Computed properties of Fe3Co2Ir2Cu (P4/mmm)

This crystal was modelled from Fe3Rh4Cu (P4/mmm) by replacing Rh by Ir, then making a 2 + 2 superlattice of Ir and Co (001) planes.

VASP relaxed the cell in PBEsol, with PBE PAW potentials (Fe, Co, Cu, Ir), a 500 eV cutoff, Gaussian smearing of 0.1 eV. That geometry also served for r2SCAN (GPAW) and MS-B86bl (VASP). A copy was also relaxed with the machine-learned potential MACE-MPA-0.

Computing times, on virtual CPUs of a shared Intel Xeon server
Method | k-points | One run
PBEsol (VASP) | 8×8×2 | not given
r2SCAN (GPAW) | 8×8×2 | 13 min on 8 CPUs
MS-B86bl (VASP) | 8×8×2 | not given
MACE-MPA-0 | n/a | under 1 s on 1 CPU
One run is the wall time to compute the 16-atom cell from scratch, at fixed geometry with those k-points, plus any analysis of its bands, orbitals and charges, which differs between methods.

The cell's proportions changed by 31% as it relaxed. MS-B86bl is a meta-GGA “made simple”, meant for molecules on metals. The density of states is a broadened average over interpolated bands, and can be 20% or more from the value at the Fermi level itself. The spins were started parallel, and another order may lie lower.

Tetragonal, P4/mmm (No. 123), with a = 4.040 Å, c = 11.662 Å
Fe 2g (0, 0, 0.2293), 1a (0, 0, 0), 1b (0, 0, 1/2), 2h (1/2, 1/2, 0.2283)
Cu 1c (1/2, 1/2, 0), 1d (1/2, 1/2, 1/2)
Co 4i (0, 1/2, 0.1183)
Ir 4i (0, 1/2, 0.3632)

At 0 K, MACE-MPA-0 finds a vibration that is very soft or unstable. In PBEsol it is unstable against its elements.

Property | Method and value
Formation energy (eV/atom) | PBEsol gives 0.061, MACE-MPA-0 gives 0.054
Spin moment per atom (μB) | PBEsol gives 1.55, r2SCAN gives 1.74, MS-B86bl gives 1.65
Volume per atom (Å³) | PBEsol gives 11.90, MACE-MPA-0 gives 12.64
Bulk modulus (GPa) | MACE-MPA-0 gives 201
Density of states within 0.4 eV of E_F (states/eV per atom) | PBEsol gives 0.97, r2SCAN gives 0.60, MS-B86bl gives 0.76

It has no band gap in PBEsol, and the states at the Fermi level are mainly Fe d and Ir d.